Relaxed structures: MgZnO2

In strained MgZnO2, one O atom in 14 was replaced by N or Cl. All runs used one cell of 28 atoms, in which the atoms and the lattice normal to the strained plane relaxed.

MgZnO2 (R-3m), under -3% of biaxial strain in the (0001) plane ({111} on the underlying cubic axes), relaxed in PBEsol (VASP):
{"group": "R-3m", "cell": {"a": 2.917, "c": 14.896}, "sites": [["Mg", "3b", 0, 0, 0.5], ["O", "6c", 0, 0, 0.2472], ["Zn", "3a", 0, 0, 0]]}

N substituting for O in MgZnO2 (R-3m), under -3% of biaxial strain in the (0001) plane ({111} on the underlying cubic axes), 1 in 14, spin-polarized, relaxed in PBEsol (VASP):
{"group": "R3", "cell": {"a": 7.717, "c": 14.964}, "sites": [["Mg", "3a", 0, 0, 0.9277], ["Mg", "9b", 0.0468, 0.2378, 0.5945], ["Mg", "9b", 0.1425, 0.714, 0.9284], ["N", "3a", 0, 0, 0.6826], ["O", "3a", 0, 0, 0.1812], ["O", "9b", 0.0474, 0.2367, 0.3423], ["O", "9b", 0.0482, 0.2415, 0.8501], ["O", "9b", 0.1392, 0.7109, 0.1795], ["O", "9b", 0.1438, 0.7137, 0.6759], ["Zn", "3a", 0, 0, 0.4281], ["Zn", "9b", 0.0462, 0.2376, 0.0952], ["Zn", "9b", 0.1456, 0.713, 0.4276]]}

Cl substituting for O in MgZnO2 (R-3m), under -3% of biaxial strain in the (0001) plane ({111} on the underlying cubic axes), 1 in 14, relaxed in PBEsol (VASP):
{"group": "R3", "cell": {"a": 7.717, "c": 15.515}, "sites": [["Cl", "3a", 0, 0, 0.6851], ["Mg", "3a", 0, 0, 0.9262], ["Mg", "9b", 0.0512, 0.2589, 0.5878], ["Mg", "9b", 0.1417, 0.7094, 0.9299], ["O", "3a", 0, 0, 0.1817], ["O", "9b", 0.0449, 0.2382, 0.3417], ["O", "9b", 0.0563, 0.2391, 0.8461], ["O", "9b", 0.1429, 0.7138, 0.6723], ["O", "9b", 0.1497, 0.7182, 0.1872], ["Zn", "3a", 0, 0, 0.4271], ["Zn", "9b", 0.0363, 0.2308, 0.0924], ["Zn", "9b", 0.1125, 0.718, 0.4359]]}
